Relaxed structures: Ge7SiC4

One point defect at a time was put into Ge7SiC4: Ge-on-C antisite (site 1 of 4); Ge vacancy (site 2 of 7); Si-on-Ge antisite (site 5 of 7). The perfect cell has 36 atoms. Its lattice was held, and the atoms relaxed.

A neutral Ge-on-C antisite (site 1 of 4) in Ge7SiC4 (P3m1), 36-atom cell, relaxed in r2SCAN:
{"group": "P31m", "cell": {"a": 5.952, "c": 17.691}, "sites": [["C", "1a", 0, 0, 0.3607], ["C", "1a", 0, 0, 0.7067], ["C", "1a", 0, 0, 0.7982], ["C", "2b", "1/3", "2/3", 0.0101], ["C", "2b", "1/3", "2/3", 0.3658], ["C", "2b", "1/3", "2/3", 0.7026], ["C", "2b", "1/3", "2/3", 0.7931], ["Ge", "1a", 0, 0, 0.0137], ["Ge", "1a", 0, 0, 0.1461], ["Ge", "2b", "1/3", "2/3", 0.1221], ["Ge", "3c", 0, 0.6238, 0.9707], ["Ge", "3c", 0, 0.6467, 0.1936], ["Ge", "3c", 0, 0.6594, 0.8334], ["Ge", "3c", 0, 0.6605, 0.3299], ["Ge", "3c", 0, 0.6684, 0.6663], ["Ge", "3c", 0, 0.6707, 0.5309], ["Si", "1a", 0, 0, 0.4679], ["Si", "2b", "1/3", "2/3", 0.4724]]}

A neutral Ge-on-C antisite (site 1 of 4) in Ge7SiC4 (P3m1), 36-atom cell, relaxed in PBEsol:
{"group": "P31m", "cell": {"a": 5.869, "c": 17.953}, "sites": [["C", "1a", 0, 0, 0.363], ["C", "1a", 0, 0, 0.7069], ["C", "1a", 0, 0, 0.7958], ["C", "2b", "1/3", "2/3", 0.0035], ["C", "2b", "1/3", "2/3", 0.368], ["C", "2b", "1/3", "2/3", 0.704], ["C", "2b", "1/3", "2/3", 0.7922], ["Ge", "1a", 0, 0, 0.0191], ["Ge", "1a", 0, 0, 0.1513], ["Ge", "2b", "1/3", "2/3", 0.1141], ["Ge", "3c", 0, 0.3287, 0.5341], ["Ge", "3c", 0, 0.332, 0.6674], ["Ge", "3c", 0, 0.3375, 0.8325], ["Ge", "3c", 0, 0.3386, 0.3322], ["Ge", "3c", 0, 0.3696, 0.9673], ["Ge", "3c", 0, 0.3709, 0.1962], ["Si", "1a", 0, 0, 0.4673], ["Si", "2b", "1/3", "2/3", 0.472]]}

A neutral Ge vacancy (site 2 of 7) in Ge7SiC4 (P3m1), 36-atom cell, relaxed in r2SCAN:
{"group": "P31m", "cell": {"a": 5.952, "c": 17.691}, "sites": [["C", "1a", 0, 0, 0.0135], ["C", "1a", 0, 0, 0.3633], ["C", "1a", 0, 0, 0.7078], ["C", "1a", 0, 0, 0.7988], ["C", "2b", "1/3", "2/3", 0.0147], ["C", "2b", "1/3", "2/3", 0.3597], ["C", "2b", "1/3", "2/3", 0.7073], ["C", "2b", "1/3", "2/3", 0.7978], ["Ge", "2b", "1/3", "2/3", 0.1265], ["Ge", "3c", 0, 0.6644, 0.8406], ["Ge", "3c", 0, 0.665, 0.5309], ["Ge", "3c", 0, 0.6663, 0.6685], ["Ge", "3c", 0, 0.6697, 0.3226], ["Ge", "3c", 0, 0.6772, 0.9812], ["Ge", "3c", 0, 0.7428, 0.1839], ["Si", "1a", 0, 0, 0.4688], ["Si", "2b", "1/3", "2/3", 0.4663]]}

A neutral Ge vacancy (site 2 of 7) in Ge7SiC4 (P3m1), 36-atom cell, relaxed in PBEsol:
{"group": "P31m", "cell": {"a": 5.869, "c": 17.953}, "sites": [["C", "1a", 0, 0, 0.0128], ["C", "1a", 0, 0, 0.3629], ["C", "1a", 0, 0, 0.7091], ["C", "1a", 0, 0, 0.7982], ["C", "2b", "1/3", "2/3", 0.0134], ["C", "2b", "1/3", "2/3", 0.3604], ["C", "2b", "1/3", "2/3", 0.7083], ["C", "2b", "1/3", "2/3", 0.7969], ["Ge", "2b", "1/3", "2/3", 0.1241], ["Ge", "3c", 0, 0.2572, 0.1849], ["Ge", "3c", 0, 0.3236, 0.9801], ["Ge", "3c", 0, 0.3317, 0.323], ["Ge", "3c", 0, 0.3333, 0.6699], ["Ge", "3c", 0, 0.3345, 0.5329], ["Ge", "3c", 0, 0.3356, 0.8399], ["Si", "1a", 0, 0, 0.4673], ["Si", "2b", "1/3", "2/3", 0.4656]]}

A neutral Si-on-Ge antisite (site 5 of 7) in Ge7SiC4 (P3m1), 36-atom cell, relaxed in r2SCAN:
{"group": "P31m", "cell": {"a": 5.952, "c": 17.691}, "sites": [["C", "3c", 0, 0.3193, 0.705], ["C", "3c", 0, 0.3299, 0.7965], ["C", "3c", 0, 0.3311, 0.363], ["C", "3c", 0, 0.3337, 0.0116], ["Ge", "1a", 0, 0, 0.1895], ["Ge", "1a", 0, 0, 0.3272], ["Ge", "1a", 0, 0, 0.5354], ["Ge", "1a", 0, 0, 0.837], ["Ge", "1a", 0, 0, 0.976], ["Ge", "2b", "1/3", "2/3", 0.1904], ["Ge", "2b", "1/3", "2/3", 0.3284], ["Ge", "2b", "1/3", "2/3", 0.5302], ["Ge", "2b", "1/3", "2/3", 0.667], ["Ge", "2b", "1/3", "2/3", 0.835], ["Ge", "2b", "1/3", "2/3", 0.9751], ["Ge", "3c", 0, 0.3341, 0.124], ["Si", "1a", 0, 0, 0.6707], ["Si", "3c", 0, 0.3294, 0.4707]]}

A neutral Si-on-Ge antisite (site 5 of 7) in Ge7SiC4 (P3m1), 36-atom cell, relaxed in PBEsol:
{"group": "P31m", "cell": {"a": 5.869, "c": 17.953}, "sites": [["C", "3c", 0, 0.6662, 0.009], ["C", "3c", 0, 0.6691, 0.3642], ["C", "3c", 0, 0.6695, 0.7958], ["C", "3c", 0, 0.6801, 0.7066], ["Ge", "1a", 0, 0, 0.1907], ["Ge", "1a", 0, 0, 0.3283], ["Ge", "1a", 0, 0, 0.5391], ["Ge", "1a", 0, 0, 0.8367], ["Ge", "1a", 0, 0, 0.9739], ["Ge", "2b", "1/3", "2/3", 0.192], ["Ge", "2b", "1/3", "2/3", 0.3301], ["Ge", "2b", "1/3", "2/3", 0.5331], ["Ge", "2b", "1/3", "2/3", 0.6686], ["Ge", "2b", "1/3", "2/3", 0.8348], ["Ge", "2b", "1/3", "2/3", 0.9729], ["Ge", "3c", 0, 0.6651, 0.12], ["Si", "1a", 0, 0, 0.673], ["Si", "3c", 0, 0.6722, 0.4696]]}
